Crystal record: TiV4Cr (C2/m)

The starting structure is a calculated one from the Alexandria database (agm003738461).

Method
Structure relaxed by r2SCAN in our DFT code. Also run on that structure: the hybrid HSE06 (our DFT code). Relaxed separately: PBEsol (our DFT code).

Computing times, on virtual CPUs of a shared AMD EPYC server
Method | k-points | One run
r2SCAN (our DFT code) | 12×12×4 | 1.7 min on 2 CPUs
r2SCAN (VASP) | 12×12×4 | not given
PBEsol (our DFT code) | 12×12×4 | 2 min on 1 CPU
r2SCAN+rVV10 (our DFT code) | 12×12×4 | 62 s on 1 CPU
SCAN+rVV10 (VASP) | 12×12×4 | not given
HSE06 (our DFT code) | 11×11×4 | 2.7 min on 6 CPUs
One run is the wall time to compute the 6-atom cell from scratch, at fixed geometry with those k-points, plus any analysis of its bands, orbitals and charges, which differs between methods.

The properties listed below are for a state with no moment on Cr. HSE06 tends to make a metal's bands too wide and its moments too large, so a GGA is often nearer to measurement. The density of states is a broadened average over interpolated bands, and can be 20% or more from the value at the Fermi level itself.

Properties
Property | Method and value
Formation energy (eV/atom) | r2SCAN gives 0.076, PBEsol gives 0.025
Volume per atom (Å³) | r2SCAN gives 13.52, PBEsol gives 13.16
Bulk modulus (GPa) | PBEsol gives 185
Density of states at E_F (states/eV per atom) | r2SCAN gives 1.48, HSE06 gives 1.08, PBEsol gives 1.62
Shear modulus (GPa) | PBEsol gives 28
Debye temperature from elasticity (K) | PBEsol gives 299
Highest phonon at Γ (cm⁻¹) | PBEsol gives 280

It has no band gap in r2SCAN, and the states at the Fermi level are mainly V d. It has none in HSE06 either. The machine-learned potential SevenNet-0 has no result, as it relaxes the parent to another structure.

Stability
At 0 K, PBEsol finds no imaginary vibration at the zone centre. In r2SCAN it is unstable against its elements.

Structure
{"space_group": "C2/m (No. 12)", "abc_angstrom": [4.262, 4.12, 9.245], "angles": [90, 91.99, 90], "sites": [["Ti", "2a", 0, 0, 0], ["V", "4i", 0.0163, 0, 0.3458], ["V", "4i", 0.5173, 0, 0.1873], ["Cr", "2d", 0, 0.5, 0.5]]}